Computed properties of ScZrBi (I4/mmm)

The starting structure is a calculated one, made by putting other elements into a structure from the Materials Project or the Crystallography Open Database and relaxing it with the learned potential PET-OMat.

VASP relaxed the cell in r2SCAN, with PBE PAW potentials (Sc_sv, Zr_sv, Bi_d), a 450 eV cutoff, Gaussian smearing of 0.1 eV. A copy was also relaxed with PBEsol (GPAW), the machine-learned potential MACE-MPA-0 and vdW-DF2 (VASP).

Computing times, on virtual CPUs of a shared Intel Xeon server
Method | k-points | One run
r2SCAN (VASP) | 8×8×8 | not given
r2SCAN (GPAW) | 8×8×8 | 9.2 min on 8 CPUs
PBEsol (GPAW) | 8×8×8 | 2.5 min on 8 CPUs
vdW-DF2 (VASP) | 8×8×8 | not given
revTPSS (VASP) | 8×8×8 | not given
MACE-MPA-0 | n/a | under 1 s on 1 CPU
One run is the wall time to compute the 6-atom cell from scratch, at fixed geometry with those k-points, plus any analysis of its bands, orbitals and charges, which differs between methods.

vdW-DF2 is the second nonlocal van der Waals functional, made for molecules. The density of states is a broadened average over interpolated bands, and can be 20% or more from the value at the Fermi level itself.

The crystal is tetragonal (I4/mmm). Its primitive cell in POSCAR format:
ScZrBi
1.0
-2.9993 0 -2.9993
2.9993 0 -2.9993
-2.9993 -8.1038 0
Sc Zr Bi
2 2 2
Direct
0.1711 0.8289 0.6579
0.8289 0.1711 0.3421
0.5 0 0
0 0.5 0
0.357 0.643 0.2861
0.643 0.357 0.7139

Formation energy (eV/atom): r2SCAN gives −0.583, PBEsol gives −0.569, MACE-MPA-0 gives −0.497, vdW-DF2 gives −0.341
Volume per atom (Å³): r2SCAN gives 24.30, PBEsol gives 23.30, MACE-MPA-0 gives 24.45, vdW-DF2 gives 26.25
Bulk modulus (GPa): MACE-MPA-0 gives 73
Density of states at E_F (states/eV per atom): r2SCAN gives 1.01, PBEsol gives 1.01, vdW-DF2 gives 1.32
Highest phonon at Γ (cm⁻¹): MACE-MPA-0 gives 183, vdW-DF2 gives 183

It has no band gap in r2SCAN, and the states at the Fermi level are mainly Sc d and Zr d.

At 0 K, vdW-DF2 finds no imaginary vibration at the zone centre.